Relaxed structures: LaHg

In strained LaHg, one Hg atom in 16 was replaced by Al, Zn or Ga. All runs used one cell of 32 atoms, in which the atoms and the lattice normal to the strained plane relaxed.

LaHg (P4/mmm), under +3% of biaxial strain in the (001) plane, relaxed in PBEsol:
{"group": "P4/mmm", "cell": {"a": 3.957, "c": 3.667}, "sites": [["Hg", "1a", 0, 0, 0], ["La", "1d", 0.5, 0.5, 0.5]]}

LaHg (P4/mmm), under +3% of biaxial strain in the (001) plane, relaxed in r2SCAN:
{"group": "P4/mmm", "cell": {"a": 3.957, "c": 3.81}, "sites": [["Hg", "1a", 0, 0, 0], ["La", "1d", 0.5, 0.5, 0.5]]}

Al substituting for Hg in LaHg (P4/mmm), under +3% of biaxial strain in the (001) plane, 1 in 16, relaxed in PBEsol:
{"group": "I4/mmm", "cell": {"a": 11.192, "c": 14.626}, "sites": [["Al", "2a", 0, 0, 0], ["Hg", "2b", 0, 0, 0.5], ["Hg", "4c", 0, 0.5, 0], ["Hg", "4d", 0, 0.5, 0.25], ["Hg", "4e", 0, 0, 0.2471], ["Hg", "8f", 0.25, 0.25, 0.25], ["Hg", "8h", 0.2486, 0.2486, 0.5], ["La", "16n", 0, 0.2472, 0.1221], ["La", "16n", 0, 0.2496, 0.3752]]}

Al substituting for Hg in LaHg (P4/mmm), under +3% of biaxial strain in the (001) plane, 1 in 16, relaxed in r2SCAN:
{"group": "I4/mmm", "cell": {"a": 11.192, "c": 15.217}, "sites": [["Al", "2a", 0, 0, 0], ["Hg", "2b", 0, 0, 0.5], ["Hg", "4c", 0, 0.5, 0], ["Hg", "4d", 0, 0.5, 0.25], ["Hg", "4e", 0, 0, 0.2493], ["Hg", "8f", 0.25, 0.25, 0.25], ["Hg", "8h", 0.2469, 0.2469, 0.5], ["La", "16n", 0, 0.2449, 0.121], ["La", "16n", 0, 0.2498, 0.3752]]}

Zn substituting for Hg in LaHg (P4/mmm), under +3% of biaxial strain in the (001) plane, 1 in 16, relaxed in PBEsol:
{"group": "I4/mmm", "cell": {"a": 11.192, "c": 14.599}, "sites": [["Hg", "2b", 0, 0, 0.5], ["Hg", "4c", 0, 0.5, 0], ["Hg", "4d", 0, 0.5, 0.25], ["Hg", "4e", 0, 0, 0.2504], ["Hg", "8f", 0.25, 0.25, 0.25], ["Hg", "8h", 0.2491, 0.2491, 0.5], ["La", "16n", 0, 0.2452, 0.1221], ["La", "16n", 0, 0.2512, 0.3747], ["Zn", "2a", 0, 0, 0]]}

Zn substituting for Hg in LaHg (P4/mmm), under +3% of biaxial strain in the (001) plane, 1 in 16, relaxed in r2SCAN:
{"group": "I4/mmm", "cell": {"a": 11.192, "c": 15.177}, "sites": [["Hg", "2b", 0, 0, 0.5], ["Hg", "4c", 0, 0.5, 0], ["Hg", "4d", 0, 0.5, 0.25], ["Hg", "4e", 0, 0, 0.2503], ["Hg", "8f", 0.25, 0.25, 0.25], ["Hg", "8h", 0.2493, 0.2493, 0.5], ["La", "16n", 0, 0.2441, 0.1214], ["La", "16n", 0, 0.2509, 0.3751], ["Zn", "2a", 0, 0, 0]]}

Ga substituting for Hg in LaHg (P4/mmm), under +3% of biaxial strain in the (001) plane, 1 in 16, relaxed in PBEsol:
{"group": "I4/mmm", "cell": {"a": 11.192, "c": 14.601}, "sites": [["Ga", "2a", 0, 0, 0], ["Hg", "2b", 0, 0, 0.5], ["Hg", "4c", 0, 0.5, 0], ["Hg", "4d", 0, 0.5, 0.25], ["Hg", "4e", 0, 0, 0.2512], ["Hg", "8f", 0.25, 0.25, 0.25], ["Hg", "8h", 0.2442, 0.2442, 0.5], ["La", "16n", 0, 0.2432, 0.1196], ["La", "16n", 0, 0.2518, 0.3742]]}

Ga substituting for Hg in LaHg (P4/mmm), under +3% of biaxial strain in the (001) plane, 1 in 16, relaxed in r2SCAN:
{"group": "I4/mmm", "cell": {"a": 11.192, "c": 15.182}, "sites": [["Ga", "2a", 0, 0, 0], ["Hg", "2b", 0, 0, 0.5], ["Hg", "4c", 0, 0.5, 0], ["Hg", "4d", 0, 0.5, 0.25], ["Hg", "4e", 0, 0, 0.2538], ["Hg", "8f", 0.25, 0.25, 0.25], ["Hg", "8h", 0.242, 0.242, 0.5], ["La", "16n", 0, 0.2408, 0.1182], ["La", "16n", 0, 0.2521, 0.374]]}
